Relaxed structures: Zr2Ga

One point defect at a time was put into Zr2Ga: Zr-on-Ga antisite; O interstitial. The perfect cell has 24 atoms. Its lattice was held, and the atoms relaxed.

A neutral Zr-on-Ga antisite in Zr2Ga (I4/mcm), 24-atom cell, relaxed in r2SCAN (VASP):
{"group": "I422", "cell": {"a": 9.479, "c": 10.878}, "sites": [["Ga", "2a", 0, 0, 0], ["Ga", "4c", 0, 0.5, 0], ["Ga", "4d", 0, 0.5, 0.25], ["Ga", "4e", 0, 0, 0.2467], ["Zr", "2b", 0, 0, 0.5], ["Zr", "16k", 0.0937, 0.25, 0.8752], ["Zr", "16k", 0.0976, 0.2552, 0.3713]]}

A neutral Zr-on-Ga antisite in Zr2Ga (I4/mcm), 24-atom cell, relaxed in PBEsol (VASP):
{"group": "I422", "cell": {"a": 9.366, "c": 10.796}, "sites": [["Ga", "2a", 0, 0, 0], ["Ga", "4c", 0, 0.5, 0], ["Ga", "4d", 0, 0.5, 0.25], ["Ga", "4e", 0, 0, 0.2465], ["Zr", "2b", 0, 0, 0.5], ["Zr", "16k", 0.094, 0.2502, 0.8752], ["Zr", "16k", 0.0976, 0.2546, 0.3712]]}

A neutral O interstitial in Zr2Ga (I4/mcm), 24-atom cell, relaxed in r2SCAN (VASP):
{"group": "I-4m2", "cell": {"a": 9.479, "c": 10.878}, "sites": [["Ga", "8g", 0.2498, 0.2498, 0.5], ["Ga", "8h", 0.2482, 0.2518, 0.75], ["O", "2c", 0, 0.5, 0.25], ["Zr", "8i", 0, 0.1501, 0.1174], ["Zr", "8i", 0, 0.1533, 0.6247], ["Zr", "8i", 0, 0.3351, 0.3775], ["Zr", "8i", 0, 0.3489, 0.8801]]}

A neutral O interstitial in Zr2Ga (I4/mcm), 24-atom cell, relaxed in PBEsol (VASP):
{"group": "I-4m2", "cell": {"a": 9.366, "c": 10.796}, "sites": [["Ga", "8g", 0.2495, 0.2495, 0.5], ["Ga", "8h", 0.2479, 0.2521, 0.75], ["O", "2c", 0, 0.5, 0.25], ["Zr", "8i", 0, 0.1503, 0.1176], ["Zr", "8i", 0, 0.153, 0.6247], ["Zr", "8i", 0, 0.335, 0.3778], ["Zr", "8i", 0, 0.3493, 0.8802]]}
